Relaxed structures: Sn2SSe3

Sheets with different numbers of (100) layers were taken from layered Sn2SSe3, stacked as in the bulk. Indices refer to the conventional cell of the ordered crystal (Cm). On the hexagonal axes of the simpler crystal in which S and Se aren't told apart, (100) is of the type {0001}. Each sheet stands free in vacuum, and its atoms and in-plane lattice relaxed.

Sn2SSe3 (Cm), relaxed in r2SCAN+D3(BJ) (VASP):
{"group": "Cm", "cell": {"a": 13.959, "b": 3.787, "c": 6.549, "beta": 117.87}, "sites": [["S", "2a", 0.3824, 0.5, 0.216], ["Se", "2a", 0.1262, 0, 0.7939], ["Se", "2a", 0.1264, 0.5, 0.2914], ["Se", "2a", 0.369, 0, 0.7024], ["Sn", "2a", 0.4975, 0.5, 0.9996], ["Sn", "2a", 0.4985, 0, 0.4967]]}

A sheet of Sn2SSe3 (Cm), 1 layer, relaxed in r2SCAN+D3(BJ) (VASP):
6
Lattice="6.5407 0 0 0 3.7814 0 0 0 16.2184" pbc="T T F"
Se 5.452 1.891 6.52
S 2.176 0 6.687
Sn 0.013 0 8.114
Sn 3.258 1.891 8.114
Se 4.364 0 9.697
Se 1.088 1.891 9.707

A sheet of Sn2SSe3 (Cm), 1 layer, relaxed in PBE+D3(BJ) (VASP):
6
Lattice="6.5492 0 0 0 3.7874 0 0 0 16.2184" pbc="T T F"
Se 5.46 1.894 6.496
S 2.178 0 6.666
Sn 0.013 0 8.114
Sn 3.263 1.894 8.112
Se 4.37 0 9.72
Se 1.09 1.894 9.73

A sheet of Sn2SSe3 (Cm), 2 layers, relaxed in r2SCAN+D3(BJ) (VASP):
12
Lattice="6.5442 0 0 0 3.7833 0 0 0 22.1884" pbc="T T F"
Se 5.453 1.892 6.404
S 2.185 0 6.577
Sn 0.016 0 7.992
Sn 3.264 1.892 8.009
Se 4.378 0 9.586
Se 1.084 1.892 9.589
Se 2.2 0 12.607
S 5.465 1.892 12.767
Sn 0.004 0 14.196
Sn 3.302 1.892 14.2
Se 4.379 0 15.789
Se 1.109 1.892 15.779

A sheet of Sn2SSe3 (Cm), 2 layers, relaxed in PBE+D3(BJ) (VASP):
12
Lattice="6.5599 0 0 0 3.7937 0 0 0 22.1884" pbc="T T F"
Se 5.462 1.897 6.488
S 2.192 0 6.669
Sn 0.015 0 8.095
Sn 3.271 1.897 8.121
Se 4.392 0 9.716
Se 1.082 1.897 9.717
Se 2.207 0 12.477
S 5.477 1.897 12.641
Sn 0.005 0 14.085
Sn 3.311 1.897 14.093
Se 4.393 0 15.703
Se 1.112 1.897 15.692

A sheet of Sn2SSe3 (Cm), 3 layers, relaxed in r2SCAN+D3(BJ) (VASP):
18
Lattice="6.5459 0 0 0 3.7845 0 0 0 28.1584" pbc="T T F"
Se 5.456 1.892 6.308
S 2.188 0 6.481
Sn 0.018 0 7.895
Sn 3.267 1.892 7.913
Se 4.381 0 9.489
Se 1.086 1.892 9.491
Se 2.2 0 12.49
S 5.474 1.892 12.655
Sn 0.009 0 14.087
Sn 3.307 1.892 14.077
Se 4.378 0 15.669
Se 1.121 1.892 15.665
Se 5.491 1.892 18.678
S 2.21 0 18.837
Sn 0.048 0 20.269
Sn 3.294 1.892 20.265
Se 4.4 0 21.848
Se 1.125 1.892 21.858

A sheet of Sn2SSe3 (Cm), 3 layers, relaxed in PBE+D3(BJ) (VASP):
18
Lattice="6.562 0 0 0 3.7951 0 0 0 28.1584" pbc="T T F"
Se 5.461 1.898 6.471
S 2.192 0 6.653
Sn 0.013 0 8.077
Sn 3.27 1.898 8.106
Se 4.392 0 9.701
Se 1.08 1.898 9.699
Se 2.202 0 12.467
S 5.49 1.898 12.641
Sn 0.009 0 14.093
Sn 3.315 1.898 14.073
Se 4.385 0 15.69
Se 1.128 1.898 15.69
Se 5.51 1.898 18.464
S 2.219 0 18.628
Sn 0.052 0 20.08
Sn 3.307 1.898 20.072
Se 4.414 0 21.679
Se 1.134 1.898 21.69
